Relaxed structures from a DFT study of ZnO (P63mc) with Ga on 2.78% of the Zn sites (1.2×10²¹ cm⁻³); periodic array of neutral dopants, at the undoped r2SCAN lattice

They can include metastable forms, forms that only their symmetry keeps from distorting, and reference structures, such as a clean host or a free molecule. Many lattices were held, and may come from another functional.

A doped cell (1 Ga, 36 O and 35 Zn atoms), relaxed in r2SCAN on the undoped crystal's lattice:
72
Lattice="9.7064 0 0 4.8532 8.406 0 0 0 10.4233" pbc="T T T"
Zn 6.453 1.881 0.002
Zn 9.727 1.88 0.006
Zn 4.854 4.645 0.008
Zn 11.322 4.646 0.001
Zn 8.089 4.67 0.014
Zn 6.493 7.482 0.001
Zn 9.685 7.483 0.005
O 12.941 7.472 1.878
O 3.235 1.869 1.969
O 6.474 1.863 1.97
O 9.703 1.863 1.973
O 4.85 4.674 1.974
O 8.088 4.67 1.984
O 11.326 4.675 1.97
O 6.465 7.472 1.969
O 9.71 7.473 1.973
Zn 1.622 0.936 2.61
Zn 4.848 0.938 2.61
Zn 8.087 0.954 2.62
Zn 3.234 3.732 2.611
Zn 6.47 3.734 2.611
Zn 9.707 3.736 2.609
Zn 4.87 6.53 2.617
Zn 8.086 6.54 2.611
Zn 11.304 6.527 2.618
O 1.616 0.932 4.584
O 4.856 0.933 4.584
O 8.089 0.925 4.581
O 3.234 3.739 4.585
O 6.469 3.734 4.585
O 9.71 3.735 4.584
O 4.846 6.543 4.579
O 8.088 6.541 4.585
O 11.333 6.543 4.58
Zn 3.236 1.868 5.204
Zn 6.469 1.868 5.213
Zn 9.709 1.869 5.209
Zn 4.853 4.669 5.208
Zn 8.089 4.67 5.202
Zn 11.325 4.669 5.213
Zn 6.472 7.473 5.213
Zn 9.706 7.474 5.209
Zn 12.943 7.471 5.229
O 3.236 1.867 7.184
O 6.477 1.866 7.198
O 9.703 1.867 7.195
O 4.854 4.674 7.194
O 8.089 4.67 7.182
O 11.324 4.675 7.198
O 6.466 7.469 7.198
O 9.71 7.47 7.196
O 12.943 7.471 7.212
Zn 1.622 0.937 7.806
Zn 4.85 0.936 7.807
Zn 8.091 0.94 7.791
Zn 3.236 3.73 7.805
Zn 6.475 3.739 7.804
Zn 9.701 3.738 7.804
Zn 4.859 6.532 7.793
Zn 8.089 6.532 7.803
Zn 11.318 6.535 7.792
O 8.09 0.843 9.826
O 1.613 0.931 9.788
O 4.859 0.931 9.788
O 3.236 3.742 9.788
O 6.474 3.739 9.79
O 9.702 3.737 9.79
O 8.09 6.534 9.789
O 4.775 6.582 9.827
O 11.402 6.584 9.826
Zn 3.236 1.868 10.415
Ga 12.942 7.472 10.422
